Relaxed structures: Ta3Nb3Sn2

The amount of Zr in Ta3Nb3Sn2 was varied, by putting it in place of one Ta atom (site 2 of 2) in cells of 32 and 16 atoms. In each cell the atoms and the lattice relaxed.

Zr substituting for Ta (site 2 of 2) in Ta3Nb3Sn2 (Pmm2), 8.33% Zr, relaxed in PBEsol (VASP):
32
Lattice="-5.2178 -5.315 -5.2604 5.2178 5.3388 -5.2841 5.2178 -5.3388 5.2841" pbc="T T T"
Nb 1.324 -0.009 -7.894
Nb 0.022 -2.635 -6.558
Zr -2.609 -3.973 -5.263
Ta 2.609 -3.973 -5.259
Ta 2.609 -1.334 -5.252
Ta 2.609 1.357 -5.273
Ta 0.028 -2.613 -3.978
Ta 5.19 -2.613 -3.978
Ta 5.215 2.676 -3.993
Nb 1.321 -0.017 -2.668
Nb 3.897 -0.017 -2.668
Sn 2.609 -7.976 -2.622
Nb -1.324 -5.347 -2.61
Nb 1.321 -5.314 -2.635
Nb 3.897 -5.314 -2.635
Sn 2.609 -2.667 -2.619
Sn 7.827 -2.653 -2.603
Nb 6.536 0.01 -2.642
Sn 7.827 2.654 -2.626
Nb -0.022 -7.973 -1.274
Nb 0 -2.677 -1.286
Nb 5.218 -2.677 -1.286
Ta 2.609 -6.633 0.036
Sn -0.003 -5.316 -0.001
Sn 5.221 -5.316 -0.001
Ta 2.609 -3.987 0.008
Ta 2.609 -1.389 0.028
Ta 7.827 -1.341 0.02
Sn 5.233 -0.004 -0.011
Sn 10.421 -0.004 -0.011
Ta 5.22 -2.663 1.291
Nb 3.899 -5.329 2.642

Zr substituting for Ta (site 2 of 2) in Ta3Nb3Sn2 (Pmm2), 16.7% Zr, relaxed in PBEsol (VASP):
16
Lattice="-5.2338 0.0542 -5.2902 5.2338 0.0542 -5.2902 5.2338 -5.3319 0.0536" pbc="T T T"
Nb -1.317 0.067 -7.969
Sn 2.617 -2.593 -7.893
Nb 1.323 0.06 -7.927
Nb -0.014 -2.628 -6.567
Nb 5.248 -2.628 -6.567
Sn 5.238 -5.271 -5.254
Zr 2.617 -3.936 -5.269
Ta 7.851 -3.936 -5.284
Ta -2.617 -1.339 -5.221
Ta 2.617 -1.251 -5.213
Ta -0.027 -2.555 -3.969
Ta 5.261 -2.555 -3.969
Nb 1.317 0.013 -2.678
Sn 2.617 -2.64 -2.599
Nb -1.323 0.006 -2.637
Sn 5.23 -5.325 0.036
